Orthorhombic Pb3CdSn2Te6 from first principles

Pb3CdSn2Te6 was modelled from Pb3CdSn2S6 (Cmmm; itself made from PbS by substitution) by replacing S by Te.

How was it computed?
Structure relaxed by r2SCAN in the program VASP. Also run on that structure: LDA (VASP). Relaxed separately: PBEsol (GPAW) and the machine-learned potential SevenNet-0.

Computing times, on virtual CPUs of a shared server
Method | k-points | One run
r2SCAN (VASP) | 5×5×5 | not given
r2SCAN (GPAW) | 5×5×5 | 20 min on 8 CPUs
PBEsol (GPAW) | 5×5×5 | 3.4 min on 8 CPUs
MS2 (VASP) | 5×5×5 | not given
SevenNet-0 | n/a | under 1 s on 1 CPU
One run is the wall time to compute the 12-atom cell from scratch, at fixed geometry with those k-points, plus any analysis of its bands, orbitals and charges, which differs between methods.

The density of states is a broadened average over interpolated bands, and can be 20% or more from the value at the Fermi level itself. The orbitals' densities at the program's own Fermi level add up to more than the r2SCAN density of states. Two such values in three are over 10% too low, and some by half.

Where are the atoms?
The crystal is orthorhombic (Cmmm). Its primitive cell in POSCAR format:
Pb3CdSn2Te6
1.0
-9.5655 0 3.2167
9.5655 0 3.2167
0 6.4263 0
Te Cd Sn Pb
6 1 2 3
Direct
0.5 0.5 0.5
0.1707 0.8293 0.5
0.3425 0.6575 0
0.8293 0.1707 0.5
0 0 0
0.6575 0.3425 0
0.5 0.5 0
0.664 0.336 0.5
0.336 0.664 0.5
0.8331 0.1669 0
0.1669 0.8331 0
0 0 0.5

What does the calculation predict?
Formation energy (eV/atom): r2SCAN gives −0.399, PBEsol gives −0.308, SevenNet-0 gives −0.374
Volume per atom (Å³): r2SCAN gives 32.96, PBEsol gives 31.39, SevenNet-0 gives 33.58
Bulk modulus (GPa): SevenNet-0 gives 37
Density of states within 0.4 eV of E_F (states/eV per atom): r2SCAN gives 0.07, PBEsol gives 0.12, LDA gives 0.12

It has no band gap in r2SCAN.

What is known of its stability?
At 0 K, SevenNet-0 finds a vibration that is very soft or unstable.